Trigonal PtCuAl from first principles

PtCuAl was built from CoCuAl (P3m1; itself made from Cu by substitution) by replacing Co by Pt.

Method
PBEsol: plane-wave DFT (VASP), gave the structure
PET-OMat-S: machine-learned potential, relaxed for itself

Computing times, on virtual CPUs of a shared server
Method | k-points | One run
PBEsol (VASP) | 16×16×6 | 46 s on 1 CPU
r2SCAN (VASP) | 16×16×6 | 4.4 min on 1 CPU
PET-OMat-S | n/a | under 1 s on 1 CPU
One run is the wall time to compute the 3-atom cell from scratch, at fixed geometry with those k-points, plus any analysis of its bands, orbitals and charges, which differs between methods.

The plasma energy is the unscreened one, from the bands' slopes on the Fermi surface, which was sampled on a fine grid of its own, and not on the k-mesh. It is not the plasmon's energy, which is shifted by transitions between bands. Among metals that have been measured, Drude fits to optical data mostly come within 10% of such values for simple and noble metals. They are up to about 40% lower for transition metals and their compounds, and lower still for strongly correlated ones. The mean over directions is a root mean square. Spin-orbit coupling can matter with Pt: in tests on metals with 5d elements, it lowered the plasma energy by 5% typically and 17% at most. The product ρλ of resistivity and mean free path follows from the Fermi surface alone, which was sampled on a fine grid of its own, and not on the k-mesh. It assumes one mean free path λ for all electrons, and gives neither ρ nor λ by itself. The smaller it is, the less resistivity a thin film's or wire's surfaces add. As a guide to real films it is rough: among metals that have been measured, fits to resistivity against thickness match it for some, and are larger for most, at times tenfold. The mean over directions is a harmonic one. Spin-orbit coupling can matter with Pt: in tests on W and Pt, it raised ρλ by 10 to 25%.

Structure
{"space_group": "P3m1 (No. 156)", "abc_angstrom": [2.809, 2.809, 6.082], "angles": [90, 90, 120], "sites": [["Al", "1b", 0.3333, 0.6667, 0.3306], ["Pt", "1c", 0.6667, 0.3333, 0.6587], ["Cu", "1a", 0, 0, 0.0106]]}

Stability
At 0 K, PBEsol finds no imaginary vibration at the zone centre.

Properties
Method | Formation energy (eV/atom) | Volume per atom (Å³) | Drude plasma energy (mean over directions), in eV | Resistivity times mean free path, ρλ (mean over directions), in 10⁻¹⁶ Ω m²
PBEsol | −0.346 | 13.85 | 6.99 | 8.16
PET-OMat-S | −0.363 | 14.34 | n/a | n/a

It has no band gap in PBEsol.